W2Mo2Se3Te5 (Pm)

The starting structure is that of MoTe2 (P2_1/m), with 1/2 of the Mo replaced by W and 3/8 of the Te replaced by Se in one ordered arrangement.

The geometry is from PBE+D3(BJ) (VASP, 450 eV cutoff) under symmetry constraints.

Computing times, on virtual CPUs of a shared server
Method | k-points | One run
PBE+D3(BJ) (VASP) | 6×10×3 | 3.2 min on 6 CPUs
One run is the wall time to compute the 12-atom cell from scratch, at fixed geometry with those k-points, plus any analysis of its bands, orbitals and charges, which differs between methods.

The density of states is a broadened average over interpolated bands, and can be 20% or more from the value at the Fermi level itself. The k-mesh alone can make changes of about 3% in the density of states, so its trend here is hardly resolved.

The crystal is monoclinic (Pm). Its primitive cell in POSCAR format:
W2Mo2Se3Te5
1.0
6.1965 0 -0.0021
0 3.375 0
-1.4394 0 13.2071
Se Mo Te W
3 2 5 2
Direct
0.5854 0 0.1042
0.877 0 0.8688
0.0948 0.5 0.1498
0.1695 0 0.0171
0.694 0 0.4874
0.3842 0.5 0.8905
0.4725 0 0.6532
0.5575 0.5 0.3351
0.972 0.5 0.6096
0.0574 0 0.3816
0.7999 0.5 0.0014
0.3358 0.5 0.5014

Property | PBE+D3(BJ)
Formation energy (eV/atom) | −0.292
Volume per atom (Å³) | 23.02
Density of states within 0.4 eV of E_F (states/eV per atom) | 0.32

It has no band gap in PBE+D3(BJ), and the states at the Fermi level are mainly Mo d, Te p and W d.